Monoclinic WTi2VO8 from first principles

The starting structure is that of TiO2 (P4_2/mnm), with 1/4 of the Ti replaced by W and 1/4 of the Ti replaced by V in one ordered arrangement.

Structure relaxed by PBE in the program GPAW. Relaxed separately: the machine-learned potential PET-OMat-S.

Computing times, on virtual CPUs of a shared server
Method | k-points | One run
PBE (GPAW) | 7×7×7 | 9 min on 8 CPUs
PET-OMat-S | n/a | under 1 s on 1 CPU
One run is the wall time to compute the 12-atom cell from scratch, at fixed geometry with those k-points, plus any analysis of its bands, orbitals and charges, which differs between methods.

The density of states is a broadened average over interpolated bands, and can be 20% or more from the value at the Fermi level itself. PBE often misses the gap of magnetic compounds like this one. The spins were started parallel, and another order may lie lower. The k-mesh alone can make changes of about 3% in the density of states, so its trend here is hardly resolved.

The crystal is monoclinic (C2/m). Its primitive cell in extended XYZ format, in Å:
12
Lattice="-0.0827 4.6982 2.9663 -0.0827 4.6982 -2.9663 -4.6987 -0.001 0" pbc="T T T"
O -3.382 5.624 1.551
O -1.007 6.121 0
O -3.858 3.274 0
O -1.482 3.772 1.551
O -3.382 5.624 -1.551
O -0.984 1.426 0
O -3.881 7.969 0
O -1.482 3.772 -1.551
Ti -0.041 2.349 1.483
Ti -0.041 2.349 -1.483
V -2.432 4.698 0
W -2.349 -0.001 0

Property | PBE | PET-OMat-S
Formation energy (eV/atom) | −2.553 | n/a
Spin moment per atom (μB) | 0.23 | n/a
Volume per atom (Å³) | 10.91 | 11.11
Bulk modulus (GPa) | n/a | 207
Density of states within 0.4 eV of E_F (states/eV per atom) | 0.46 | n/a

It has no band gap in PBE, and the states at the Fermi level are mainly V d and Ti d.

At 0 K, PET-OMat-S finds it unstable, with imaginary vibration at the zone centre (down to 166i cm⁻¹).